RuCuAl4 (P4/mcc)

RuCuAl4 was built from IrCuAl4 (P4/mcc; itself made from Al2Cu by substitution) by replacing Ir by Ru.

How was it computed?
We optimised the atoms and lattice with plane-wave PBEsol in our DFT code, keeping the symmetry. For comparison we relaxed it with rev-vdW-DF2 (VASP).

Computing times, on virtual CPUs of a shared AMD EPYC server
Method | k-points | One run
PBEsol (our DFT code) | 6×6×6 | 24 s on 1 CPU
rev-vdW-DF2 (VASP) | 6×6×6 | not given
r2SCAN (our DFT code) | 6×6×6 | 24 s on 1 CPU
HSE06 (our DFT code) | 6×6×6 | 52 s on 6 CPUs
One run is the wall time to compute the 12-atom cell from scratch, at fixed geometry with those k-points, plus any analysis of its bands, orbitals and charges, which differs between methods.

PBEsol: This metal's shear constants change too much with the k-mesh or smearing to give. The density of states is a broadened average over interpolated bands, and can be 20% or more from the value at the Fermi level itself.

What does the calculation predict?
Property | Method and value
Formation energy (eV/atom) | PBEsol gives −0.228
Volume per atom (Å³) | PBEsol gives 15.36, rev-vdW-DF2 gives 15.69
Bulk modulus (GPa) | PBEsol gives 91
Density of states within 0.4 eV of E_F (states/eV per atom) | PBEsol gives 0.54, rev-vdW-DF2 gives 0.54
Highest phonon at Γ (cm⁻¹) | PBEsol gives 387

It has no band gap in PBEsol, and the states at the Fermi level are mainly Ru d and Al p.

What is known of its stability?
At 0 K, PBEsol finds an imaginary vibration in a supercell of 96 atoms, which may only come from too few k-points, though PBEsol in the program Quantum ESPRESSO finds no imaginary vibration at the zone centre. r2SCAN in our DFT code and the hybrid HSE06 in our DFT code relax the crystal into a higher symmetry, or very nearly so.

Where are the atoms?
data_RuCuAl4
_symmetry_space_group_name_H-M 'P4/mcc'
_symmetry_Int_Tables_number 124
_cell_length_a 5.836
_cell_length_b 5.836
_cell_length_c 5.412
_cell_angle_alpha 90
_cell_angle_beta 90
_cell_angle_gamma 90
loop_
_atom_site_label
_atom_site_fract_x
_atom_site_fract_y
_atom_site_fract_z
Al1 0.183 0.3224 0
Cu1 0 0 0.25
Ru1 0.5 0.5 0.25